NaMgLaAg (F-43m)

NaMgLaAg was built from CaMgLaAg (F-43m) by replacing Ca by Na.

How was it computed?
Our DFT code relaxed the cell in r2SCAN, with our DFT code's soft PAW datasets, plane waves to 500 eV, Gaussian smearing of 0.1 eV. A copy was also relaxed with PBEsol (our DFT code).

Computing times, on virtual CPUs of a shared AMD EPYC server
Method | k-points | One run
r2SCAN (our DFT code) | 9×9×9 | 28 s on 1 CPU
PBEsol (our DFT code) | 9×9×9 | 20 s on 1 CPU
r2SCAN+rVV10 (VASP) | 9×9×9 | not given
OFR2 (VASP) | 9×9×9 | not given
HSE06 (our DFT code) | 7×7×7 | 47 s on 4 CPUs
N12-SX (VASP) | 8×8×8 | not given
One run is the wall time to compute the 4-atom cell from scratch, at fixed geometry with those k-points, plus any analysis of its bands, orbitals and charges, which differs between methods. N12-SX (VASP) takes its exact exchange from every second k-point along each axis.

A machine-learned potential finds that this structure, once disturbed, distorts and gains at least 15 meV per atom. The plasma energy is the unscreened one, from the bands' slopes on the Fermi surface, which was sampled on a fine grid of its own, and not on the k-mesh. It is not the plasmon's energy, which is shifted by transitions between bands. Among metals that have been measured, Drude fits to optical data mostly come within 10% of such values for simple and noble metals. They are up to about 40% lower for transition metals and their compounds, and lower still for strongly correlated ones. The product ρλ of resistivity and mean free path follows from the Fermi surface alone, which was sampled on a fine grid of its own, and not on the k-mesh. It assumes one mean free path λ for all electrons, and gives neither ρ nor λ by itself. The smaller it is, the less resistivity a thin film's or wire's surfaces add. As a guide to real films it is rough: among metals that have been measured, fits to resistivity against thickness match it for some, and are larger for most, at times tenfold.

What does the calculation predict?
Property | r2SCAN | PBEsol
Formation energy (eV/atom) | 0.019 | 0.034
Volume per atom (Å³) | 26.94 | 25.83
Drude plasma energy (mean over directions), in eV | 3.87 | 3.75
Resistivity times mean free path, ρλ (mean over directions), in 10⁻¹⁶ Ω m² | 13.4 | 13.4

It has no band gap in r2SCAN, and the states at the Fermi level are mainly La d. It has none in HSE06 or N12-SX either.

What is known of its stability?
At 0 K, PBEsol finds no imaginary vibration at the zone centre, though the machine-learned potential PET-MAD-S 1.6 finds a vibration that is very soft or unstable.

Where are the atoms?
The crystal is cubic (F-43m). Its primitive cell in fractional coordinates:
a, b, c = 5.341, 5.341, 5.341 Å; α, β, γ = 60°, 60°, 60°
Mg 0.75 0.75 0.75
Na 0 0 0
Ag 0.25 0.25 0.25
La 0.5 0.5 0.5